Relaxed structures: GaAlAsSb

In GaAlAsSb, every Ga atom was replaced by B or In. Each began in the structure of GaAlAsSb, and the atoms and the lattice relaxed within its symmetry.

InAlAsSb (Pmm2), held on the lattice of GaAlAsSb, relaxed in PBEsol (VASP):
{"group": "Pmm2", "cell": {"a": 4.179, "b": 4.18, "c": 5.91}, "sites": [["Al", "1d", 0.5, 0.5, 0.5201], ["As", "1c", 0.5, 0, 0.7295], ["In", "1a", 0, 0, 0.9815], ["Sb", "1b", 0, 0.5, 0.2688]]}
